Crystal record: Sr2LaNbO6 (C2/m)

This crystal was built from Ba2LaNbO6 (C2/m) by replacing Ba by Sr.

Method
The DFT code relaxed the cell in r2SCAN, with the DFT code's soft PAW datasets, plane waves to 500 eV, Gaussian smearing of 0.02 eV. A copy was also relaxed with the hybrid HSE06 and PBEsol.

Computing times, on virtual CPUs of a shared AMD EPYC server
Method | k-points | One run
r2SCAN | 5×5×5 | 46 s on 1 CPU
PBEsol | 5×5×5 | 28 s on 1 CPU
HSE06 | 3×3×3 | 49 s on 1 CPU
One run is the wall time to compute the 10-atom cell from scratch, at fixed geometry with those k-points, plus any analysis of its bands, orbitals and charges, which differs between methods. Semilocal runs correct the energies, forces and stresses of HSE06 for a coarse k-mesh, and a single run's time leaves them out.

A machine-learned potential finds that this structure, once disturbed, distorts and gains at least 15 meV per atom. The HSE06 k-mesh is coarse, which can put its gap about 0.05 eV off.

Properties
Band gap (eV): r2SCAN gives 3.66, HSE06 gives 4.71, PBEsol gives 3.18
Formation energy (eV/atom): r2SCAN gives −3.278, HSE06 gives −3.097, PBEsol gives −3.082
Volume per atom (Å³): r2SCAN gives 15.18, HSE06 gives 15.08, PBEsol gives 14.89
Bulk modulus (GPa): HSE06 gives 133, PBEsol gives 131
Harmonic-mean hole mass (m_e): r2SCAN gives 3.11, HSE06 gives 2.83, PBEsol gives 3.20

In r2SCAN the gap is indirect; the valence edge is mainly O p; the conduction edge is mainly Nb d and La d.

Stability
At 0 K, r2SCAN finds no imaginary vibration at the zone centre, though PBEsol finds a vibration that is very soft or unstable.

Structure
The crystal is monoclinic (C2/m). Its primitive cell in fractional coordinates:
a, b, c = 5.908, 5.908, 6.018 Å; α, β, γ = 118.86°, 118.86°, 60.68°
O 0.2779 0.2779 0.1696
O 0.7221 0.7221 0.8304
O 0.7971 0.329 0.339
O 0.2029 0.671 0.661
O 0.671 0.2029 0.661
O 0.329 0.7971 0.339
Nb 0.5 0.5 0.5
Sr 0.2455 0.2455 0.7239
Sr 0.7545 0.7545 0.2761
La 0 0 0